Relaxed structures: Mg2STe

The amount of Bi in Mg2STe was varied, by putting it in place of one Te atom (site 1 of 2) in cells of 32 and 16 atoms. In each cell the atoms and the lattice relaxed.

Bi substituting for Te (site 1 of 2) in Mg2STe (Cm), 12.5% Bi, spin-polarized, relaxed in PBE (VASP):
32
Lattice="-3.5116 -4.269 6.6965 3.5116 -4.269 -6.6965 12.3575 -4.269 6.6829" pbc="T T T"
Mg 5.29 -4.269 -3.122
Mg 9.19 -6.389 -2.354
Bi 3.542 -4.269 -0.91
Mg 11.674 -8.538 0.819
Mg 3.78 -6.374 0.982
Mg 3.78 -2.164 0.982
Mg 7.335 -8.538 1.23
Mg -0.617 -6.396 1.192
Mg 7.287 -4.269 1.224
Mg -0.617 -2.143 1.192
S 14.016 -8.538 1.762
S 6.124 -6.42 1.915
S 9.622 -8.538 2.288
S 1.65 -6.388 2.309
S 1.65 -2.15 2.309
Mg 9.732 -10.679 3.602
Mg 9.732 -6.398 3.602
Mg 1.797 -4.269 3.642
Mg 13.578 -8.538 4.181
Mg 5.679 -6.418 4.342
Mg -2.245 -4.269 4.303
Te 12.091 -10.675 5.07
Te 4.119 -8.538 5.117
Te 12.091 -6.401 5.07
Te 4.156 -4.269 5.117
Te 8.012 -10.655 5.802
Te 8.012 -6.421 5.802
Te 0.065 -4.269 5.859
Mg 8.178 -8.538 7.569
S 10.522 -8.538 8.549
S 2.612 -6.387 8.612
S 6.08 -8.538 8.977

Bi substituting for Te (site 1 of 2) in Mg2STe (Cm), 25% Bi, relaxed in PBE (VASP):
16
Lattice="7.8342 -2.1061 -0.0374 4.3652 2.1952 6.8471 -3.4858 -4.1815 6.7928" pbc="T T T"
S 6.025 -2.082 1.867
S 1.633 -2.09 2.317
Mg 1.768 0.05 3.587
Mg 5.606 -2.159 4.288
Te 4.083 -4.259 5.19
Te 4.046 -0.087 5.278
Bi 7.958 -1.89 5.827
Te 0.047 -4.102 5.894
Mg 0.242 -1.947 7.711
Mg 8.072 0.141 7.762
Mg 3.755 -4.139 8.013
Mg 3.708 0.064 8.093
S 2.53 -2.069 8.794
S 6.023 -4.085 9.099
Mg 6.129 -2.01 10.512
Mg 2.084 -2.119 11.238
